ZrNb2TaS8 (P3m1)

This crystal was derived from ZrNb2MoS8 (P3m1; itself made from MoS2 by substitution) by replacing Mo by Ta.

The geometry is from r2SCAN+D3(BJ) (500 eV cutoff) under symmetry constraints. Values from the hybrid HSE06+D3(BJ) follow a separate relaxation.

Computing times, on virtual CPUs of a shared AMD EPYC server
Method | k-points | One run
r2SCAN+D3(BJ) | 11×11×1 | 42 s on 1 CPU
r2SCAN | 11×11×1 | 90 s on 1 CPU
HSE06+D3(BJ) | 10×10×1 | 2.4 min on 4 CPUs
PBEsol+DMFT (w2dynamics) | 12×12×2 | not given
One run is the wall time to compute the 12-atom cell from scratch, at fixed geometry with those k-points, plus any analysis of its bands, orbitals and charges, which differs between methods. DMFT's k-points and times are for primitive cells, which can have fewer atoms, and one run covers its bands and all the iterations of its loop.

The formation energy's elemental references include the S8 molecule. HSE06+D3(BJ): In tests on layered crystals, this functional made a layer's own lattice about 1% too small, and put the layers about 3% too close. HSE06+D3(BJ) tends to make a metal's bands too wide and its moments too large, so a GGA is often nearer to measurement. The density of states is a broadened average over interpolated bands, and can be 20% or more from the value at the Fermi level itself.

data_ZrNb2TaS8
_symmetry_space_group_name_H-M 'P3m1'
_symmetry_Int_Tables_number 156
_cell_length_a 3.384
_cell_length_b 3.384
_cell_length_c 24.575
_cell_angle_alpha 90
_cell_angle_beta 90
_cell_angle_gamma 120
loop_
_atom_site_label
_atom_site_fract_x
_atom_site_fract_y
_atom_site_fract_z
S1 0.6667 0.3333 0.3091
S2 0.3333 0.6667 0.1856
S3 0.6667 0.3333 0.4402
S4 0.3333 0.6667 0.0605
S5 0.6667 0.3333 0.8129
S6 0.3333 0.6667 0.6893
S7 0.6667 0.3333 0.9379
S8 0.3333 0.6667 0.5645
Zr1 0.3333 0.6667 0.3746
Nb1 0.6667 0.3333 0.1231
Nb2 0.3333 0.6667 0.8755
Ta1 0.6667 0.3333 0.6269

At 0 K, r2SCAN+D3(BJ) finds no imaginary vibration at the zone centre.

Property | Method and value
Formation energy (eV/atom) | r2SCAN+D3(BJ) gives −1.350, HSE06+D3(BJ) gives −1.331
Volume per atom (Å³) | r2SCAN+D3(BJ) gives 20.31, HSE06+D3(BJ) gives 18.99
Density of states within 0.4 eV of E_F (states/eV per atom) | r2SCAN+D3(BJ) gives 0.53, HSE06+D3(BJ) gives 0.45

It has no band gap in r2SCAN+D3(BJ), and the states at the Fermi level are mainly Nb d, Ta d and S p. It has none in HSE06+D3(BJ) either. Dynamical mean-field theory (PBEsol+DMFT in w2dynamics; U = 3 eV and J = 0.48 eV on Nb d; a static U of 3 eV on S p) describes the paramagnet at 600 K. Such results depend on U and J, and some true Mott insulators stay metals. The paramagnet is a Fermi liquid. It has a mass enhancement of 1.1 and no large unscreened d moment.